Relaxed structures: CsVBr3

Films of CsVBr3 with (11-20) faces were cut to different thicknesses. Each has the bulk's composition, and bare surfaces. The in-plane lattice was held at the bulk's, and all atoms relaxed.

The (11-20) surface of CsVBr3 (P63/mmc), 7.5 Å film, spin-polarized, not the ground state, relaxed in PBEsol:
20
Lattice="6.3853 0 0 0 12.9109 0 0 0 20.2817" pbc="T T F"
Br 1.596 5.455 6.66
Br 4.789 7.456 6.66
Br 4.789 4.384 8.34
Br 1.596 8.526 8.34
V 0 6.455 8.377
V 3.193 6.455 8.377
Cs 1.596 2.438 8.469
Cs 4.789 10.473 8.469
Br 4.789 0.954 10.013
Br 1.596 11.957 10.013
Br 1.596 5.502 10.269
Br 4.789 7.409 10.269
Cs 4.789 4.017 11.813
Cs 1.596 8.894 11.813
V 0 0 11.905
V 3.193 0 11.905
Br 1.596 2.071 11.941
Br 4.789 10.84 11.941
Br 4.789 1.001 13.622
Br 1.596 11.91 13.622

The (11-20) surface of CsVBr3 (P63/mmc), 11.2 Å film, spin-polarized, not the ground state, relaxed in PBEsol:
30
Lattice="6.3853 0 0 0 12.9109 0 0 0 24.0087" pbc="T T F"
Br 1.596 5.445 6.556
Br 4.789 7.466 6.556
Br 4.789 4.38 8.306
V 0 6.455 8.273
V 3.193 6.455 8.273
Br 1.596 8.531 8.306
Cs 1.596 2.46 8.472
Cs 4.789 10.451 8.472
Br 1.596 5.483 10.122
Br 4.789 7.428 10.122
Br 4.789 0.992 10.194
Br 1.596 11.919 10.194
V 0 0 12.004
V 3.193 0 12.004
Br 1.596 2.056 12.004
Cs 4.789 4.317 12.004
Cs 1.596 8.594 12.004
Br 4.789 10.855 12.004
Br 4.789 0.992 13.815
Br 1.596 11.919 13.815
Br 1.596 5.483 13.887
Br 4.789 7.428 13.887
Cs 1.596 2.46 15.537
Cs 4.789 10.451 15.537
Br 4.789 4.38 15.703
V 0 6.455 15.736
V 3.193 6.455 15.736
Br 1.596 8.531 15.703
Br 1.596 5.445 17.453
Br 4.789 7.466 17.453

The (11-20) surface of CsVBr3 (P63/mmc), 14.9 Å film, spin-polarized, not the ground state, relaxed in PBEsol:
40
Lattice="6.3853 0 0 0 12.9109 0 0 0 27.7358" pbc="T T F"
Br 1.596 5.455 6.595
Br 4.789 7.456 6.595
Br 4.789 4.384 8.347
V 0 6.455 8.318
V 3.193 6.455 8.318
Br 1.596 8.527 8.347
Cs 1.596 2.461 8.46
Cs 4.789 10.45 8.46
Br 4.789 0.989 10.099
Br 1.596 11.922 10.099
Br 1.596 5.476 10.171
Br 4.789 7.435 10.171
V 0 0 11.917
V 3.193 0 11.917
Br 1.596 2.054 11.975
Cs 4.789 4.318 12.019
Cs 1.596 8.593 12.019
Br 4.789 10.856 11.975
Br 4.789 1.027 13.683
Br 1.596 11.884 13.683
Br 1.596 5.429 14.052
Br 4.789 7.482 14.052
Cs 1.596 2.137 15.717
Cs 4.789 10.774 15.717
Br 4.789 4.401 15.761
V 0 6.455 15.818
V 3.193 6.455 15.818
Br 1.596 8.51 15.761
Br 4.789 0.979 17.565
Br 1.596 5.466 17.637
Br 4.789 7.444 17.637
Br 1.596 11.932 17.565
Cs 4.789 3.995 19.276
Cs 1.596 8.916 19.276
V 0 0 19.418
V 3.193 0 19.418
Br 1.596 2.071 19.389
Br 4.789 10.84 19.389
Br 4.789 1.001 21.141
Br 1.596 11.91 21.141
